Relaxed structures: In4PSb3

A uniaxial stress strained In4PSb3 along [0001]. Positive strain is tensile. Indices refer to the conventional cell of the ordered crystal (R3m). On the cubic axes of the simpler crystal in which P and Sb aren't told apart, [0001] is of the type <111>. The atoms and the rest of the lattice relaxed, so that the only stress is the imposed one.

In4PSb3 (R3m), relaxed in PBEsol (VASP):
{"group": "R3m", "cell": {"a": 4.499, "c": 44.155}, "sites": [["In", "3a", 0, 0, 0.2449], ["In", "3a", 0, 0, 0.505], ["In", "3a", 0, 0, 0.7515], ["In", "3a", 0, 0, 0.9982], ["P", "3a", 0, 0, 0.1871], ["Sb", "3a", 0, 0, 0.4409], ["Sb", "3a", 0, 0, 0.6878], ["Sb", "3a", 0, 0, 0.9346]]}

In4PSb3 (R3m), -0.75% uniaxial strain along [0001], relaxed in r2SCAN (VASP):
{"group": "R3m", "cell": {"a": 4.532, "c": 44.056}, "sites": [["In", "3a", 0, 0, 0.0016], ["In", "3a", 0, 0, 0.2484], ["In", "3a", 0, 0, 0.495], ["In", "3a", 0, 0, 0.7548], ["P", "3a", 0, 0, 0.8129], ["Sb", "3a", 0, 0, 0.0655], ["Sb", "3a", 0, 0, 0.3124], ["Sb", "3a", 0, 0, 0.5593]]}

In4PSb3 (R3m), -0.75% uniaxial strain along [0001], relaxed in PBEsol (VASP):
{"group": "R3m", "cell": {"a": 4.507, "c": 43.824}, "sites": [["In", "3a", 0, 0, 0.0017], ["In", "3a", 0, 0, 0.2484], ["In", "3a", 0, 0, 0.4948], ["In", "3a", 0, 0, 0.755], ["P", "3a", 0, 0, 0.8131], ["Sb", "3a", 0, 0, 0.0655], ["Sb", "3a", 0, 0, 0.3123], ["Sb", "3a", 0, 0, 0.5592]]}

In4PSb3 (R3m), -1.5% uniaxial strain along [0001], relaxed in r2SCAN (VASP):
{"group": "R3m", "cell": {"a": 4.54, "c": 43.723}, "sites": [["In", "3a", 0, 0, 0.2453], ["In", "3a", 0, 0, 0.5051], ["In", "3a", 0, 0, 0.7517], ["In", "3a", 0, 0, 0.9985], ["P", "3a", 0, 0, 0.187], ["Sb", "3a", 0, 0, 0.4406], ["Sb", "3a", 0, 0, 0.6875], ["Sb", "3a", 0, 0, 0.9344]]}

In4PSb3 (R3m), -1.5% uniaxial strain along [0001], relaxed in PBEsol (VASP):
{"group": "R3m", "cell": {"a": 4.516, "c": 43.493}, "sites": [["In", "3a", 0, 0, 0.0015], ["In", "3a", 0, 0, 0.2482], ["In", "3a", 0, 0, 0.4947], ["In", "3a", 0, 0, 0.7549], ["P", "3a", 0, 0, 0.8133], ["Sb", "3a", 0, 0, 0.0657], ["Sb", "3a", 0, 0, 0.3125], ["Sb", "3a", 0, 0, 0.5593]]}

In4PSb3 (R3m), -2.25% uniaxial strain along [0001], relaxed in r2SCAN (VASP):
{"group": "R3m", "cell": {"a": 4.549, "c": 43.39}, "sites": [["In", "3a", 0, 0, 0.0013], ["In", "3a", 0, 0, 0.2481], ["In", "3a", 0, 0, 0.4948], ["In", "3a", 0, 0, 0.7546], ["P", "3a", 0, 0, 0.8132], ["Sb", "3a", 0, 0, 0.0658], ["Sb", "3a", 0, 0, 0.3127], ["Sb", "3a", 0, 0, 0.5596]]}

In4PSb3 (R3m), -2.25% uniaxial strain along [0001], relaxed in PBEsol (VASP):
{"group": "R3m", "cell": {"a": 4.525, "c": 43.162}, "sites": [["In", "3a", 0, 0, 0.0014], ["In", "3a", 0, 0, 0.248], ["In", "3a", 0, 0, 0.4945], ["In", "3a", 0, 0, 0.7548], ["P", "3a", 0, 0, 0.8135], ["Sb", "3a", 0, 0, 0.0658], ["Sb", "3a", 0, 0, 0.3126], ["Sb", "3a", 0, 0, 0.5594]]}

In4PSb3 (R3m), -2.25% uniaxial strain along [0001], other dimensions held, relaxed in r2SCAN (VASP):
{"group": "R3m", "cell": {"a": 4.524, "c": 43.39}, "sites": [["In", "3a", 0, 0, 0.0014], ["In", "3a", 0, 0, 0.2482], ["In", "3a", 0, 0, 0.4948], ["In", "3a", 0, 0, 0.7547], ["P", "3a", 0, 0, 0.8132], ["Sb", "3a", 0, 0, 0.0657], ["Sb", "3a", 0, 0, 0.3126], ["Sb", "3a", 0, 0, 0.5595]]}

In4PSb3 (R3m), -2.25% uniaxial strain along [0001], other dimensions held, relaxed in PBEsol (VASP):
{"group": "R3m", "cell": {"a": 4.499, "c": 43.162}, "sites": [["In", "3a", 0, 0, 0.2451], ["In", "3a", 0, 0, 0.5054], ["In", "3a", 0, 0, 0.7519], ["In", "3a", 0, 0, 0.9985], ["P", "3a", 0, 0, 0.1865], ["Sb", "3a", 0, 0, 0.4407], ["Sb", "3a", 0, 0, 0.6875], ["Sb", "3a", 0, 0, 0.9343]]}
